Crystal record: Ge3BrI5 (P3m1)

The starting structure is that of GeI2 (P-3m1), with 1/6 of the I replaced by Br in one ordered arrangement.

Method
The geometry is from r2SCAN+rVV10 (our DFT code, 500 eV cutoff) under symmetry constraints. Values from rVV10 (our DFT code) follow a separate relaxation.

Computing times, on virtual CPUs of a shared Intel Xeon (Granite Rapids) server
Method | k-points | One run
r2SCAN+rVV10 (our DFT code) | 7×7×1 | 2.2 min on 1 CPU
r2SCAN+rVV10 (VASP) | 7×7×1 | not given
rVV10 (our DFT code) | 7×7×1 | 80 s on 1 CPU
r2SCAN (VASP) | 7×7×1 | not given
HSEsol (VASP) | 4×4×1 | not given
One run is the wall time to compute the 9-atom cell from scratch, at fixed geometry with those k-points, plus any analysis of its bands, orbitals and charges, which differs between methods.

The formation energy's elemental references include the Br2 molecule and the I2 molecule.

Structure
The crystal is trigonal (P3m1). Its primitive cell in POSCAR format:
Ge3BrI5
1.0
2.094 -3.627 0
-4.1881 0 0
0 0 -20.4767
Ge Br I
3 1 5
Direct
0.3333 0.6667 0.0093
0.6667 0.3333 0.6677
0 0 0.3271
0 0 0.0826
0.3333 0.6667 0.7541
0.3333 0.6667 0.2412
0.6667 0.3333 0.9228
0.6667 0.3333 0.4135
0 0 0.5818

Properties
Property | Method and value
Formation energy (eV/atom) | r2SCAN+rVV10 gives −0.606, rVV10 gives −0.744
Bulk modulus (GPa) | rVV10 gives 20
Shear modulus (GPa) | rVV10 gives 10

Stability
At 0 K, rVV10 finds no imaginary vibration at the zone centre.